Monoclinic La6As3PSe2 from first principles

This crystal was modelled from La3As2S (Immm) by replacing S by Se, then replacing 25% of the As by P in an ordered pattern.

Method
r2SCAN: meta-GGA DFT (our DFT code), gave the structure
HSEsol+SOC: hybrid DFT (our DFT code), relaxed for itself
PBEsol: plane-wave DFT (our DFT code), relaxed for itself
SevenNet-0: machine-learned potential, relaxed for itself

Computing times, on virtual CPUs of a shared AMD EPYC server
Method | k-points | One run
r2SCAN (our DFT code) | 5×4×5 | 2.7 min on 1 CPU
PBEsol (our DFT code) | 5×4×5 | 1.8 min on 1 CPU
r2SCAN+SOC (our DFT code) | 5×4×5 | 2.4 min on 8 CPUs
HSEsol+SOC (our DFT code) | 5×4×5 | 7.8 min on 16 CPUs
SevenNet-0 | n/a | under 1 s on 1 CPU
One run is the wall time to compute the 12-atom cell from scratch, at fixed geometry with those k-points, plus any analysis of its bands, orbitals and charges, which differs between methods.

The formation energy's elemental references include orthorhombic P. HSEsol+SOC tends to make a metal's bands too wide and its moments too large, so a GGA is often nearer to measurement. HSEsol is HSE06's screened hybrid on PBEsol in place of PBE. The density of states is a broadened average over interpolated bands, and can be 20% or more from the value at the Fermi level itself.

Structure
data_La6As3PSe2
_symmetry_space_group_name_H-M 'C2'
_symmetry_Int_Tables_number 5
_cell_length_a 7.521
_cell_length_b 13.058
_cell_length_c 7.517
_cell_angle_alpha 90
_cell_angle_beta 109.46
_cell_angle_gamma 90
loop_
_atom_site_label
_atom_site_fract_x
_atom_site_fract_y
_atom_site_fract_z
Se1 0 0.2501 0.5
Se2 0 0.749 0
P1 0 0.9159 0.5
As1 0 0.4156 0
As2 0 0.5843 0.5
As3 0 0.0853 0
La1 0.2527 0.2519 0.2521
La2 0.2472 0.0765 0.7477
La3 0.2469 0.9215 0.2521

Stability
At 0 K, r2SCAN finds no imaginary vibration at the zone centre.

Properties
Formation energy (eV/atom): r2SCAN gives −2.042, PBEsol gives −1.761, SevenNet-0 gives −1.775
Volume per atom (Å³): r2SCAN gives 29.00, HSEsol+SOC gives 27.96, PBEsol gives 27.80, SevenNet-0 gives 28.89
Bulk modulus (GPa): SevenNet-0 gives 66
Density of states within 0.4 eV of E_F (states/eV per atom): r2SCAN gives 0.34, HSEsol+SOC gives 0.27, PBEsol gives 0.35

It has no band gap in r2SCAN, and the states at the Fermi level are mainly La d. It has none in HSEsol+SOC either. PBEsol in the program GPAW has no result, as it didn't converge within the allowed steps.